Relaxed structures: MgSc7

Biaxial strain was applied to MgSc7 in the (0001) plane. Positive strain is tensile. The atoms and the rest of the lattice relaxed, so that the only stress is the imposed one.

MgSc7 (P-6m2), -2.4% biaxial strain in the (0001) plane, relaxed in LDA (GPAW):
{"group": "P-6m2", "cell": {"a": 6.255, "c": 5.111}, "sites": [["Mg", "1e", "2/3", "1/3", 0], ["Sc", "1b", 0, 0, 0.5], ["Sc", "3j", 0.1643, 0.3287, 0], ["Sc", "3k", 0.0024, 0.5012, 0.5]]}

MgSc7 (P-6m2), -1.2% biaxial strain in the (0001) plane, relaxed in LDA (GPAW):
{"group": "P-6m2", "cell": {"a": 6.332, "c": 5.063}, "sites": [["Mg", "1e", "2/3", "1/3", 0], ["Sc", "1b", 0, 0, 0.5], ["Sc", "3j", 0.1643, 0.3285, 0], ["Sc", "3k", 0.0029, 0.5015, 0.5]]}

MgSc7 (P-6m2), +1.2% biaxial strain in the (0001) plane, relaxed in LDA (GPAW):
{"group": "P-6m2", "cell": {"a": 6.486, "c": 4.987}, "sites": [["Mg", "1e", "2/3", "1/3", 0], ["Sc", "1b", 0, 0, 0.5], ["Sc", "3j", 0.1643, 0.3285, 0], ["Sc", "3k", 0.0038, 0.5019, 0.5]]}

MgSc7 (P-6m2), +2.4% biaxial strain in the (0001) plane, relaxed in LDA (GPAW):
{"group": "P-6m2", "cell": {"a": 6.563, "c": 4.956}, "sites": [["Mg", "1e", "2/3", "1/3", 0], ["Sc", "1b", 0, 0, 0.5], ["Sc", "3j", 0.1643, 0.3285, 0], ["Sc", "3k", 0.0042, 0.5021, 0.5]]}

MgSc7 (P-6m2), +2.4% biaxial strain in the (0001) plane, other dimensions held, relaxed in LDA (GPAW):
{"group": "P-6m2", "cell": {"a": 6.563, "c": 5.022}, "sites": [["Mg", "1e", "2/3", "1/3", 0], ["Sc", "1b", 0, 0, 0.5], ["Sc", "3j", 0.1643, 0.3285, 0], ["Sc", "3k", 0.0043, 0.5021, 0.5]]}
